Relaxed structures: TiOsRuSi

The amount of Nb in TiOsRuSi was varied, by putting it in place of one Ti atom in cells of 32 and 16 atoms. In each cell the atoms and the lattice relaxed.

TiOsRuSi (F-43m), relaxed in LDA (GPAW):
{"group": "F-43m", "cell": {"a": 5.923}, "sites": [["Os", "4d", 0.25, 0.25, 0.75], ["Ru", "4c", 0.25, 0.25, 0.25], ["Si", "4b", 0, 0, 0.5], ["Ti", "4a", 0, 0, 0]]}

TiOsRuSi (F-43m), relaxed in HSE06 (VASP):
{"group": "F-43m", "cell": {"a": 5.961}, "sites": [["Os", "4d", 0.25, 0.25, 0.75], ["Ru", "4c", 0.25, 0.25, 0.25], ["Si", "4b", 0, 0, 0.5], ["Ti", "4a", 0, 0, 0]]}

Nb substituting for Ti in TiOsRuSi (F-43m), 12.5% Nb, relaxed in r2SCAN (VASP):
{"group": "F-43m", "cell": {"a": 12.003}, "sites": [["Nb", "4a", 0, 0, 0], ["Os", "16e", 0.1249, 0.1249, 0.3751], ["Os", "16e", 0.1257, 0.1257, 0.8743], ["Ru", "16e", 0.1251, 0.1251, 0.6251], ["Ru", "16e", 0.126, 0.126, 0.126], ["Si", "4c", 0.25, 0.25, 0.25], ["Si", "4d", 0.25, 0.25, 0.75], ["Si", "24f", 0, 0, 0.2523], ["Ti", "4b", 0, 0, 0.5], ["Ti", "24g", 0, 0.25, 0.75]]}

Nb substituting for Ti in TiOsRuSi (F-43m), 12.5% Nb, relaxed in PBEsol (Quantum ESPRESSO):
{"group": "F-43m", "cell": {"a": 11.946}, "sites": [["Nb", "4a", 0, 0, 0], ["Os", "16e", 0.1249, 0.1249, 0.3751], ["Os", "16e", 0.1257, 0.1257, 0.8743], ["Ru", "16e", 0.1251, 0.1251, 0.6251], ["Ru", "16e", 0.126, 0.126, 0.126], ["Si", "4c", 0.25, 0.25, 0.25], ["Si", "4d", 0.25, 0.25, 0.75], ["Si", "24f", 0, 0, 0.2523], ["Ti", "4b", 0, 0, 0.5], ["Ti", "24g", 0, 0.25, 0.25]]}

Nb substituting for Ti in TiOsRuSi (F-43m), 25% Nb, relaxed in r2SCAN (VASP):
{"group": "P-43m", "cell": {"a": 6.017}, "sites": [["Nb", "1a", 0, 0, 0], ["Os", "4e", 0.2506, 0.2506, 0.7494], ["Ru", "4e", 0.253, 0.253, 0.253], ["Si", "1b", 0.5, 0.5, 0.5], ["Si", "3d", 0, 0, 0.5], ["Ti", "3c", 0, 0.5, 0.5]]}

Nb substituting for Ti in TiOsRuSi (F-43m), 25% Nb, relaxed in PBEsol (Quantum ESPRESSO):
{"group": "P-43m", "cell": {"a": 5.987}, "sites": [["Nb", "1a", 0, 0, 0], ["Os", "4e", 0.2509, 0.2509, 0.7491], ["Ru", "4e", 0.2527, 0.2527, 0.2527], ["Si", "1b", 0.5, 0.5, 0.5], ["Si", "3d", 0, 0, 0.5], ["Ti", "3c", 0, 0.5, 0.5]]}

Nb substituting for Ti in TiOsRuSi (F-43m), 25% Nb, relaxed in LDA (GPAW):
{"group": "P-43m", "cell": {"a": 5.949}, "sites": [["Nb", "1a", 0, 0, 0], ["Os", "4e", 0.2508, 0.2508, 0.7492], ["Ru", "4e", 0.2526, 0.2526, 0.2526], ["Si", "1b", 0.5, 0.5, 0.5], ["Si", "3d", 0, 0, 0.5], ["Ti", "3c", 0, 0.5, 0.5]]}

Nb substituting for Ti in TiOsRuSi (F-43m), 25% Nb, relaxed in HSE06 (VASP):
{"group": "P-43m", "cell": {"a": 5.988}, "sites": [["Nb", "1a", 0, 0, 0], ["Os", "4e", 0.2503, 0.2503, 0.7497], ["Ru", "4e", 0.2534, 0.2534, 0.2534], ["Si", "1b", 0.5, 0.5, 0.5], ["Si", "3d", 0, 0, 0.5], ["Ti", "3c", 0, 0.5, 0.5]]}
